Computed properties of CdPbSn2Be2Se6 (Pm)

CdPbSn2Be2Se6 was derived from PbSnHgSe3 (P21/m) by replacing Hg by Be, then replacing 50% of the Pb by Cd in an ordered pattern.

VASP relaxed the cell in PBEsol, with PBE PAW potentials (Be, Se, Cd, Sn_d, Pb_d), a 450 eV cutoff, Gaussian smearing of 0.02 eV. That geometry also served for the hybrid HSE06 (VASP).

Computing times, on virtual CPUs of a shared Intel Xeon server
Method | k-points | One run
PBEsol (VASP) | 3×6×3 | 3.3 min on 1 CPU
M11 (VASP) | 2×4×2 | 12 min on 12 CPUs
HSE06 (VASP) | 2×4×2 | 4.5 min on 12 CPUs
One run is the wall time to compute the 12-atom cell from scratch, at fixed geometry with those k-points, plus any analysis of its bands, orbitals and charges, which differs between methods.

Spin-orbit coupling is left out of the properties listed below, though the crystal holds Pb.

data_CdPbSn2Be2Se6
_symmetry_space_group_name_H-M 'Pm'
_symmetry_Int_Tables_number 6
_cell_length_a 8.475
_cell_length_b 3.913
_cell_length_c 9.292
_cell_angle_alpha 90
_cell_angle_beta 97.97
_cell_angle_gamma 90
loop_
_atom_site_label
_atom_site_fract_x
_atom_site_fract_y
_atom_site_fract_z
Se1 0.0903 0.5 0.8411
Se2 0.9175 0 0.1724
Se3 0.6018 0.5 0.8655
Se4 0.3755 0 0.1659
Se5 0.8266 0.5 0.4932
Se6 0.1955 0 0.5197
Sn1 0.6463 0.5 0.1627
Sn2 0.3441 0 0.8579
Be1 0.0879 0.5 0.5918
Be2 0.9454 0 0.4148
Cd1 0.1449 0.5 0.1481
Pb1 0.824 0 0.767

Band gap (eV): PBEsol gives 0.00, HSE06 gives 0.41
Formation energy (eV/atom): PBEsol gives −0.460
Volume per atom (Å³): PBEsol gives 25.43

It has no band gap in PBEsol. M11 typically makes a semiconductor's gap 4.2 eV too wide. The hybrid M11 in the program VASP disagrees on the band gap, giving 4.49 eV. The machine-learned potential PET-OMat-S disagrees on the volume per atom, giving 27.30 Å³.

At 0 K, the machine-learned potential PET-OMat-S finds no imaginary vibration in a supercell of 24 atoms. Its PBEsol energy of mixing from PbSnBeSe3 and CdSnBeSe3 in the P21/m structure is +7 meV/atom.